Relaxed structures: NbTe5

One point defect at a time was put into NbTe5: Te-on-Nb antisite; Te vacancy (6-fold site); Nb interstitial. The perfect cell has 36 atoms. Its lattice was held, and the atoms relaxed.

A neutral Te-on-Nb antisite in NbTe5 (Cmcm), 36-atom cell, relaxed in r2SCAN+D3(BJ):
{"group": "Amm2", "cell": {"a": 13.885, "b": 11.427, "c": 14.399}, "sites": [["Nb", "2a", 0, 0, 0.5326], ["Nb", "4d", 0, 0.1657, 0.0291], ["Nb", "4e", 0.5, 0.1463, 0.6358], ["Te", "2a", 0, 0, 0.1768], ["Te", "2b", 0.5, 0, 0.1425], ["Te", "2b", 0.5, 0, 0.4792], ["Te", "4c", 0.0999, 0, 0.9116], ["Te", "4c", 0.1843, 0, 0.6284], ["Te", "4c", 0.3022, 0, 0.0262], ["Te", "4c", 0.4024, 0, 0.7638], ["Te", "4d", 0, 0.1686, 0.6786], ["Te", "4e", 0.5, 0.1741, 0.9926], ["Te", "8f", 0.0976, 0.1657, 0.4123], ["Te", "8f", 0.1831, 0.1649, 0.127], ["Te", "8f", 0.3176, 0.1623, 0.5363], ["Te", "8f", 0.4016, 0.1902, 0.2585]]}

A neutral Te-on-Nb antisite in NbTe5 (Cmcm), 36-atom cell, relaxed in rVV10:
{"group": "Amm2", "cell": {"a": 14.191, "b": 11.562, "c": 14.313}, "sites": [["Nb", "2a", 0, 0, 0.5282], ["Nb", "4d", 0, 0.1679, 0.0268], ["Nb", "4e", 0.5, 0.1478, 0.6382], ["Te", "2a", 0, 0, 0.178], ["Te", "2b", 0.5, 0, 0.1504], ["Te", "2b", 0.5, 0, 0.478], ["Te", "4c", 0.1011, 0, 0.9106], ["Te", "4c", 0.1845, 0, 0.631], ["Te", "4c", 0.3029, 0, 0.0225], ["Te", "4c", 0.3954, 0, 0.7605], ["Te", "4d", 0, 0.1675, 0.6802], ["Te", "4e", 0.5, 0.1737, 0.9917], ["Te", "8f", 0.1012, 0.1651, 0.412], ["Te", "8f", 0.1839, 0.1652, 0.1295], ["Te", "8f", 0.3168, 0.164, 0.5331], ["Te", "8f", 0.399, 0.1932, 0.261]]}

A neutral Te vacancy (6-fold site) in NbTe5 (Cmcm), 36-atom cell, relaxed in r2SCAN+D3(BJ):
35
Lattice="5.7134 -7.1995 0 -5.7134 -7.1995 0 0 0 -13.8851" pbc="T T T"
Te -0.17 -9.986 -12.881
Te -1.734 -2.787 -12.881
Te 0.068 -5.984 -11.844
Te 3.741 -5.984 -11.844
Te -3.809 -5.769 -11.81
Te -2.002 -9.361 -10.702
Te 0.097 -2.162 -10.702
Nb -0.17 -11.479 -10.373
Nb 1.904 -4.359 -10.389
Nb -1.734 -4.279 -10.373
Te 1.904 -9.444 -10.147
Te 0.005 -6.073 -9.072
Te 3.804 -6.073 -9.072
Te -3.809 -5.95 -9.12
Te 1.904 -2.691 -8.148
Te -0.151 -10.156 -7.791
Te -1.753 -2.956 -7.791
Te 1.904 -11.411 -6.125
Te -1.912 -11.559 -5.915
Te 0.008 -4.359 -5.915
Te -0.036 -8.387 -4.8
Te 3.845 -8.387 -4.8
Te -3.809 -8.423 -4.749
Te 0.001 -12.245 -3.608
Nb 1.904 -10.102 -3.568
Te -1.905 -5.045 -3.608
Nb -1.932 -10.134 -3.393
Nb 0.028 -2.935 -3.393
Te 1.904 -5.069 -3.232
Te 0.015 -8.476 -2.078
Te 3.794 -8.476 -2.078
Te -3.809 -8.498 -2.006
Te 1.904 -11.804 -1.293
Te -1.972 -11.353 -0.733
Te 0.068 -4.154 -0.733

A neutral Te vacancy (6-fold site) in NbTe5 (Cmcm), 36-atom cell, relaxed in rVV10:
35
Lattice="5.7812 -7.1564 0 -5.7812 -7.1564 0 0 0 -14.1914" pbc="T T T"
Te -0.108 -9.908 -13.16
Te -1.819 -2.751 -13.16
Te 0.073 -5.922 -12.163
Te 3.781 -5.922 -12.163
Te -3.854 -5.863 -12.088
Te -2.011 -9.33 -10.894
Te 0.084 -2.174 -10.894
Nb -0.098 -11.479 -10.614
Nb 1.927 -4.413 -10.626
Nb -1.829 -4.323 -10.614
Te 1.927 -9.34 -10.409
Te -3.854 -5.988 -9.278
Te -0.015 -6.036 -9.197
Te 3.869 -6.036 -9.197
Te 1.927 -2.687 -8.29
Te -0.126 -10.071 -7.977
Te -1.801 -2.914 -7.977
Te 1.927 -11.397 -6.245
Te -1.965 -11.511 -6.065
Te 0.037 -4.354 -6.065
Te -0.02 -8.323 -4.964
Te 3.874 -8.323 -4.964
Te -3.854 -8.325 -4.914
Te -0.02 -12.184 -3.658
Te -1.907 -5.028 -3.658
Nb 1.927 -10.012 -3.63
Nb -1.953 -10.003 -3.5
Nb 0.026 -2.847 -3.5
Te 1.927 -5.031 -3.332
Te 0.017 -8.38 -2.118
Te 3.837 -8.38 -2.118
Te -3.854 -8.469 -1.995
Te 1.927 -11.713 -1.258
Te -2.039 -11.246 -0.756
Te 0.112 -4.09 -0.756

A neutral Nb interstitial in NbTe5 (Cmcm), 36-atom cell, relaxed in r2SCAN+D3(BJ):
37
Lattice="5.7134 -7.1995 0 -5.7134 -7.1995 0 0 0 -13.8851" pbc="T T T"
Te 2.037 -2.95 -12.975
Te -1.91 -2.74 -13.007
Te -0.039 -10.143 -12.916
Te 0.022 -5.972 -11.774
Te -3.799 -5.819 -11.675
Te 3.752 -6.058 -11.544
Te 0.079 -1.969 -10.867
Nb -1.728 -4.114 -10.462
Te 1.873 -9.349 -10.378
Nb 1.845 -4.188 -10.367
Nb -0.139 -11.426 -10.315
Te -1.936 -9.254 -10.341
Te -0.027 -5.939 -9.067
Te -3.749 -5.755 -8.976
Te 3.727 -5.807 -8.814
Te -1.549 -2.41 -8.148
Te 0.064 -9.937 -7.853
Te 1.461 -2.733 -7.862
Te -1.915 -11.193 -6.143
Te 1.694 -11.542 -6.013
Te 0.281 -4.497 -5.916
Te 3.762 -7.38 -5.463
Nb -1.854 -2.849 -5.358
Te -3.823 -8.422 -4.707
Te -0.024 -8.4 -4.686
Te -1.916 -5.037 -3.465
Nb 1.541 -10.355 -3.397
Nb -1.914 -10.222 -3.401
Nb 0.363 -3.174 -3.364
Te -0.129 -12.496 -3.189
Te 2.066 -5.314 -3.088
Te 3.813 -8.702 -2.858
Te -0.069 -8.47 -1.99
Te -3.755 -8.444 -2.006
Te -1.887 -11.7 -0.869
Te 1.879 -11.423 -0.779
Te -0.001 -4.173 -0.754

A neutral Nb interstitial in NbTe5 (Cmcm), 36-atom cell, relaxed in rVV10:
37
Lattice="5.7812 -7.1564 0 -5.7812 -7.1564 0 0 0 -14.1914" pbc="T T T"
Te 2.059 -2.94 -13.265
Te -1.955 -2.771 -13.334
Te -0.013 -10.069 -13.204
Te 0.027 -5.942 -12
Te -3.852 -5.873 -11.932
Te 3.835 -5.971 -11.831
Te 0.047 -1.956 -11.092
Te 1.9 -9.175 -10.658
Nb -1.845 -4.112 -10.69
Te -1.944 -9.156 -10.612
Nb 1.896 -4.16 -10.588
Nb -0.039 -11.337 -10.542
Te -0.04 -5.835 -9.204
Te -3.783 -5.765 -9.141
Te 3.817 -5.769 -9.011
Te -1.627 -2.36 -8.302
Te 0.115 -9.772 -8.053
Te 1.531 -2.62 -8.066
Te -1.952 -11.044 -6.285
Te 1.719 -11.469 -6.137
Te 0.284 -4.447 -6.039
Te 3.746 -7.27 -5.717
Nb -1.881 -2.797 -5.446
Te -3.882 -8.333 -4.774
Te -0.026 -8.329 -4.768
Te -1.936 -5.066 -3.555
Nb 1.555 -10.316 -3.456
Nb -1.942 -10.16 -3.457
Nb 0.361 -3.169 -3.416
Te -0.158 -12.496 -3.323
Te 2.083 -5.352 -3.181
Te 3.85 -8.702 -2.84
Te -3.807 -8.39 -1.999
Te -0.067 -8.418 -1.998
Te -1.896 -11.691 -0.883
Te 1.892 -11.487 -0.825
Te 0.002 -4.277 -0.781
